Y6NiPdAg4 (C2/m)

Y6NiPdAg4 was built from Y3PdZn2 (P-3m1) by replacing Zn by Ag, then replacing 50% of the Pd by Ni in an ordered pattern.

Our DFT code relaxed the cell in r2SCAN, with our DFT code's soft PAW datasets, plane waves to 500 eV, Gaussian smearing of 0.1 eV. A copy was also relaxed with the hybrid HSE06 (our DFT code) and PBEsol (our DFT code).

Computing times, on virtual CPUs of a shared AMD EPYC server
Method | k-points | One run
r2SCAN (our DFT code) | 6×6×6 | 59 s on 2 CPUs
PBEsol (our DFT code) | 6×6×6 | 71 s on 1 CPU
r2SCAN+rVV10 (our DFT code) | 6×6×6 | 76 s on 2 CPUs
TM (VASP) | 6×6×6 | not given
HSE06 (our DFT code) | 6×6×6 | 78 s on 12 CPUs
One run is the wall time to compute the 12-atom cell from scratch, at fixed geometry with those k-points, plus any analysis of its bands, orbitals and charges, which differs between methods.

The properties listed below are for a state with no moment on Ni. HSE06 tends to make a metal's bands too wide and its moments too large, so a GGA is often nearer to measurement. The density of states is a broadened average over interpolated bands, and can be 20% or more from the value at the Fermi level itself.

The crystal is monoclinic (C2/m). Its primitive cell in fractional coordinates:
a, b, c = 5.027, 7.98, 7.976 Å; α, β, γ = 66.24°, 108.37°, 108.36°
Ag 0.4217 0.7562 0.0871
Ag 0.9236 0.2556 0.5917
Ag 0.5764 0.2444 0.9083
Ag 0.0783 0.7438 0.4129
Y 0.0033 0.0015 0.0051
Y 0.4967 0.4985 0.4949
Y 0.1739 0.503 0.8449
Y 0.674 0.0116 0.3364
Y 0.826 0.4884 0.1636
Y 0.3261 0.997 0.6551
Ni 0.25 0.25 0.25
Pd 0.75 0.75 0.75

Property | Method and value
Formation energy (eV/atom) | r2SCAN gives −0.419, HSE06 gives −0.444, PBEsol gives −0.418
Volume per atom (Å³) | r2SCAN gives 22.61, HSE06 gives 22.91, PBEsol gives 21.86
Bulk modulus (GPa) | PBEsol gives 82
Density of states within 0.4 eV of E_F (states/eV per atom) | r2SCAN gives 0.65, HSE06 gives 0.56, PBEsol gives 0.72
Shear modulus (GPa) | PBEsol gives 32
Debye temperature from elasticity (K) | PBEsol gives 252

It has no band gap in r2SCAN. It has none in HSE06 either.

At 0 K, r2SCAN finds no imaginary vibration at the zone centre.